Relaxed structures: Cu3Nb2O8

Films of Cu3Nb2O8 with (010) faces were cut to different thicknesses. Each has the bulk's composition, and bare surfaces. The in-plane lattice was held at the bulk's, and all atoms relaxed.

The (010) surface of Cu3Nb2O8 (P-1), 4.8 Å film, spin-polarized, not the ground state, relaxed in r2SCAN:
13
Lattice="5.1839 0.0074 0 -0.7843 5.987 0 0 0 17.432" pbc="T T F"
O 3.33 5.457 5.028
Nb 3.298 5.596 6.729
O 1.588 5.973 7.411
O 4.305 4.292 7.735
O 4.761 1.173 7.76
Cu 0.119 2.832 8.601
Cu 3.008 1.279 8.716
Cu -0.071 5.706 8.83
O 1.255 1.386 9.672
O 0.927 4.253 9.697
O 3.644 2.572 10.021
Nb 1.934 2.949 10.703
O 1.902 3.089 12.404

The (010) surface of Cu3Nb2O8 (P-1), 4.8 Å film, spin-polarized, not the ground state, relaxed in PBEsol:
13
Lattice="5.1846 0.0001 0 -0.7928 5.9539 0 0 0 17.432" pbc="T T F"
O 3.332 5.423 5.046
Nb 3.302 5.565 6.751
O 1.584 5.932 7.411
O 4.306 4.249 7.737
O 4.772 1.18 7.758
Cu 0.121 2.816 8.616
Cu 3.007 1.268 8.716
Cu -0.085 5.673 8.816
O 1.241 1.355 9.674
O 0.915 4.24 9.695
O 3.637 2.557 10.021
Nb 1.919 2.924 10.681
O 1.889 3.066 12.386

The (010) surface of Cu3Nb2O8 (P-1), 9.6 Å film, spin-polarized, not the ground state, relaxed in r2SCAN:
26
Lattice="5.1839 0.0074 0 -0.7843 5.987 0 0 0 22.2432" pbc="T T F"
Nb 2.459 4.419 6.812
O 4.235 4.636 7.045
O 1.633 5.903 7.42
O 1.842 3.006 7.695
O 4.686 1.538 7.829
Cu -0.253 5.964 8.283
Cu 3.121 1.234 8.786
Cu 0.307 2.786 8.99
O 1.471 0.917 9.691
O 3.762 2.65 9.964
O 3.8 5.405 9.988
O 1.146 4.098 10.167
Nb 2.881 3.962 10.934
Nb 0.176 5.855 11.309
O 1.91 5.719 12.077
O 0.078 1.18 12.279
O 4.441 4.42 12.255
O 2.369 2.913 12.553
Cu 3.534 1.044 13.253
Cu 0.719 2.596 13.457
Cu 3.31 3.853 13.96
O 4.339 2.299 14.414
O 1.999 0.824 14.548
O 1.423 3.914 14.823
O 4.005 5.188 15.198
Nb 0.597 5.398 15.431

The (010) surface of Cu3Nb2O8 (P-1), 9.6 Å film, spin-polarized, not the ground state, relaxed in PBEsol (doubtful):
26
Lattice="5.1846 0.0001 0 -0.7928 5.9539 0 0 0 22.2432" pbc="T T F"
Nb 2.365 4.549 6.795
O 4.151 4.752 6.945
O 2.41 0.11 7.457
O 1.758 3.139 7.708
O 4.597 1.629 7.842
Cu 0.427 0.063 8.224
Cu 3.044 1.339 8.77
Cu 0.273 2.864 8.989
O 1.445 0.95 9.665
O 3.723 2.62 9.951
O 3.816 5.348 9.993
O 1.118 4.079 10.221
Nb 2.868 3.957 10.98
Nb 0.175 5.8 11.264
O 1.925 5.677 12.022
O 0.113 1.183 12.292
O 4.411 4.409 12.251
O 2.39 2.853 12.578
Cu 3.562 0.939 13.254
Cu 0.791 2.464 13.474
Cu 3.409 3.74 14.019
O 4.423 2.174 14.401
O 2.078 0.663 14.536
O 1.426 3.693 14.786
O 4.077 5.004 15.298
Nb 0.678 5.207 15.448

The (010) surface of Cu3Nb2O8 (P-1), 14.4 Å film, spin-polarized, not the ground state, relaxed in r2SCAN:
39
Lattice="5.1839 0.0074 0 -0.7843 5.987 0 0 0 27.0544" pbc="T T F"
Nb 2.561 4.413 6.839
O 4.353 4.644 6.977
O 1.768 5.899 7.476
O 1.908 2.996 7.693
O 4.696 1.553 7.838
Cu 0.615 0.056 8.171
Cu 3.165 1.219 8.815
Cu 0.342 2.795 8.989
O 1.507 0.907 9.67
O 3.788 2.621 9.96
O 3.818 5.385 10.01
O 1.162 4.08 10.171
Nb 2.897 3.948 10.929
Nb 0.177 5.851 11.299
O 1.927 5.727 12.028
O 0.155 1.213 12.283
O 4.447 4.418 12.281
O 2.433 2.909 12.562
Cu 3.563 1.032 13.18
Cu 0.832 2.551 13.527
Cu 3.286 4.077 13.874
O 4.416 2.2 14.492
O 2.402 0.691 14.773
O 1.51 3.888 14.772
O 4.138 5.369 15.026
Nb 0.704 5.238 15.756
Nb 3.951 1.161 16.125
O 0.503 1.022 16.883
O 2.246 5.711 17.044
O 3.061 2.488 17.094
O 0.158 4.195 17.384
Cu 1.323 2.307 18.065
Cu 3.684 3.89 18.239
Cu 1.05 5.045 18.883
O 2.152 3.556 19.216
O -0.243 2.106 19.361
O 4.297 5.197 19.579
O 2.496 0.465 20.077
Nb 4.288 0.696 20.215

The (010) surface of Cu3Nb2O8 (P-1), 14.4 Å film, spin-polarized, not the ground state, relaxed in PBEsol (doubtful):
39
Lattice="5.1846 0.0001 0 -0.7928 5.9539 0 0 0 27.0544" pbc="T T F"
Nb 2.366 4.555 6.793
O 4.151 4.755 6.954
O 2.407 0.108 7.469
O 1.756 3.138 7.692
O 4.593 1.626 7.84
Cu 0.433 0.068 8.23
Cu 3.042 1.343 8.77
Cu 0.272 2.87 8.977
O 1.444 0.972 9.674
O 3.722 2.635 9.936
O 3.818 5.367 10.01
O 1.111 4.096 10.203
Nb 2.852 3.968 10.95
Nb 0.157 5.839 11.284
O 1.92 5.714 12.002
O 0.143 1.221 12.305
O 4.409 4.408 12.279
O 2.418 2.888 12.563
Cu 3.56 1.011 13.184
Cu 0.829 2.535 13.527
Cu 3.282 4.059 13.871
O 4.424 2.182 14.492
O 1.515 3.849 14.75
O 2.433 0.663 14.775
O 4.13 5.31 15.052
Nb 0.708 5.184 15.77
Nb 3.991 1.102 16.104
O 0.547 0.974 16.851
O 2.231 5.657 17.044
O 3.121 2.435 17.118
O 0.214 4.098 17.381
Cu 1.386 2.2 18.077
Cu 3.801 3.727 18.285
Cu 1.225 5.002 18.825
O 2.249 3.444 19.214
O -0.098 1.932 19.363
O 4.435 4.962 19.586
O 2.692 0.315 20.1
Nb 4.476 0.516 20.261
